Relaxed structures: TlScF6

A uniaxial stress strained TlScF6 along [0001]. Positive strain is tensile. The atoms and the rest of the lattice relaxed, so that the only stress is the imposed one.

TlScF6 (R-3), relaxed in WC (GPAW):
{"group": "R-3", "cell": {"a": 5.582, "c": 14.51}, "sites": [["F", "18f", 0.0129, 0.409, 0.2468], ["Sc", "3b", 0, 0, 0.5], ["Tl", "3a", 0, 0, 0]]}

TlScF6 (R-3), relaxed in TM (VASP):
{"group": "R-3", "cell": {"a": 5.119, "c": 15.065}, "sites": [["F", "18f", 0.001, 0.3205, 0.4201], ["Sc", "3b", 0, 0, 0.5], ["Tl", "3a", 0, 0, 0]]}

TlScF6 (R-3), relaxed in vdW-DF2 (SIESTA):
{"group": "R-3", "cell": {"a": 5.276, "c": 15.208}, "sites": [["F", "18f", 0.003, 0.3181, 0.4208], ["Sc", "3b", 0, 0, 0.5], ["Tl", "3a", 0, 0, 0]]}

TlScF6 (R-3), +1.2% uniaxial strain along [0001], relaxed in r2SCAN (our DFT code):
{"group": "R-3", "cell": {"a": 5.322, "c": 14.893}, "sites": [["F", "18f", 0.0127, 0.6363, 0.2465], ["Sc", "3b", 0, 0, 0.5], ["Tl", "3a", 0, 0, 0]]}

TlScF6 (R-3), +1.2% uniaxial strain along [0001], relaxed in PBEsol (our DFT code):
{"group": "R-3", "cell": {"a": 5.534, "c": 14.657}, "sites": [["F", "18f", 0.0129, 0.4042, 0.2465], ["Sc", "3b", 0, 0, 0.5], ["Tl", "3a", 0, 0, 0]]}

TlScF6 (R-3), +1.2% uniaxial strain along [0001], relaxed in WC (GPAW):
{"group": "R-3", "cell": {"a": 5.542, "c": 14.683}, "sites": [["F", "18f", 0.0123, 0.6053, 0.2466], ["Sc", "3b", 0, 0, 0.5], ["Tl", "3a", 0, 0, 0]]}

TlScF6 (R-3), +1.2% uniaxial strain along [0001], relaxed in TM (VASP):
{"group": "R-3", "cell": {"a": 5.089, "c": 15.247}, "sites": [["F", "18f", 0.0006, 0.3208, 0.4203], ["Sc", "3b", 0, 0, 0.5], ["Tl", "3a", 0, 0, 0]]}

TlScF6 (R-3), +1.2% uniaxial strain along [0001], relaxed in vdW-DF2 (SIESTA):
{"group": "R-3", "cell": {"a": 5.245, "c": 15.409}, "sites": [["F", "18f", 0.0025, 0.6841, 0.421], ["Sc", "3b", 0, 0, 0.5], ["Tl", "3a", 0, 0, 0]]}

TlScF6 (R-3), +2.4% uniaxial strain along [0001], relaxed in r2SCAN (our DFT code):
{"group": "R-3", "cell": {"a": 5.273, "c": 15.069}, "sites": [["F", "18f", 0.0122, 0.6389, 0.2464], ["Sc", "3b", 0, 0, 0.5], ["Tl", "3a", 0, 0, 0]]}

TlScF6 (R-3), +2.4% uniaxial strain along [0001], relaxed in PBEsol (our DFT code):
{"group": "R-3", "cell": {"a": 5.495, "c": 14.831}, "sites": [["F", "18f", 0.0123, 0.61, 0.2463], ["Sc", "3b", 0, 0, 0.5], ["Tl", "3a", 0, 0, 0]]}

TlScF6 (R-3), +2.4% uniaxial strain along [0001], relaxed in WC (GPAW):
{"group": "R-3", "cell": {"a": 5.48, "c": 14.858}, "sites": [["F", "18f", 0.012, 0.6112, 0.2464], ["Sc", "3b", 0, 0, 0.5], ["Tl", "3a", 0, 0, 0]]}

TlScF6 (R-3), +2.4% uniaxial strain along [0001], relaxed in TM (VASP):
{"group": "R-3", "cell": {"a": 5.062, "c": 15.428}, "sites": [["F", "18f", 0.0001, 0.321, 0.4204], ["Sc", "3b", 0, 0, 0.5], ["Tl", "3a", 0, 0, 0]]}

TlScF6 (R-3), +2.4% uniaxial strain along [0001], relaxed in vdW-DF2 (SIESTA):
{"group": "R-3", "cell": {"a": 5.214, "c": 15.592}, "sites": [["F", "18f", 0.0027, 0.319, 0.4211], ["Sc", "3b", 0, 0, 0.5], ["Tl", "3a", 0, 0, 0]]}

TlScF6 (R-3), +3.6% uniaxial strain along [0001], relaxed in r2SCAN (our DFT code) (doubtful: two programs disagree under PBEsol):
{"group": "R-3", "cell": {"a": 5.229, "c": 15.246}, "sites": [["F", "18f", 0.0117, 0.3709, 0.2462], ["Sc", "3b", 0, 0, 0.5], ["Tl", "3a", 0, 0, 0]]}

TlScF6 (R-3), +3.6% uniaxial strain along [0001], relaxed in PBEsol (our DFT code) (doubtful: two programs disagree under PBEsol):
{"group": "R-3", "cell": {"a": 5.456, "c": 15.005}, "sites": [["F", "18f", 0.0118, 0.4006, 0.2461], ["Sc", "3b", 0, 0, 0.5], ["Tl", "3a", 0, 0, 0]]}

TlScF6 (R-3), +3.6% uniaxial strain along [0001], relaxed in WC (GPAW):
{"group": "R-3", "cell": {"a": 5.43, "c": 15.032}, "sites": [["F", "18f", 0.0115, 0.6141, 0.2462], ["Sc", "3b", 0, 0, 0.5], ["Tl", "3a", 0, 0, 0]]}

TlScF6 (R-3), +3.6% uniaxial strain along [0001], relaxed in TM (VASP):
{"group": "R-3", "cell": {"a": 5.033, "c": 15.609}, "sites": [["F", "18f", 0.0003, 0.6787, 0.5794], ["Sc", "3b", 0, 0, 0.5], ["Tl", "3a", 0, 0, 0]]}

TlScF6 (R-3), +3.6% uniaxial strain along [0001], relaxed in vdW-DF2 (SIESTA):
{"group": "R-3", "cell": {"a": 5.187, "c": 15.774}, "sites": [["F", "18f", 0.0019, 0.6828, 0.4214], ["Sc", "3b", 0, 0, 0.5], ["Tl", "3a", 0, 0, 0]]}

TlScF6 (R-3), +3.6% uniaxial strain along [0001], other dimensions held, relaxed in r2SCAN (our DFT code):
{"group": "R-3", "cell": {"a": 5.37, "c": 15.246}, "sites": [["F", "18f", 0.0109, 0.6207, 0.2461], ["Sc", "3b", 0, 0, 0.5], ["Tl", "3a", 0, 0, 0]]}

TlScF6 (R-3), +3.6% uniaxial strain along [0001], other dimensions held, relaxed in PBEsol (our DFT code):
{"group": "R-3", "cell": {"a": 5.591, "c": 15.005}, "sites": [["F", "18f", 0.0112, 0.4232, 0.2461], ["Sc", "3b", 0, 0, 0.5], ["Tl", "3a", 0, 0, 0]]}

TlScF6 (R-3), +3.6% uniaxial strain along [0001], other dimensions held, relaxed in WC (GPAW):
{"group": "R-3", "cell": {"a": 5.58, "c": 15.032}, "sites": [["F", "18f", 0.0109, 0.5879, 0.2461], ["Sc", "3b", 0, 0, 0.5], ["Tl", "3a", 0, 0, 0]]}

TlScF6 (R-3), +3.6% uniaxial strain along [0001], other dimensions held, relaxed in TM (VASP):
{"group": "R-3", "cell": {"a": 5.12, "c": 15.609}, "sites": [["F", "18f", 0.0099, 0.688, 0.5794], ["Sc", "3b", 0, 0, 0.5], ["Tl", "3a", 0, 0, 0]]}

TlScF6 (R-3), +3.6% uniaxial strain along [0001], other dimensions held, relaxed in vdW-DF2 (SIESTA):
{"group": "R-3", "cell": {"a": 5.271, "c": 15.774}, "sites": [["F", "18f", 0.0064, 0.689, 0.5787], ["Sc", "3b", 0, 0, 0.5], ["Tl", "3a", 0, 0, 0]]}
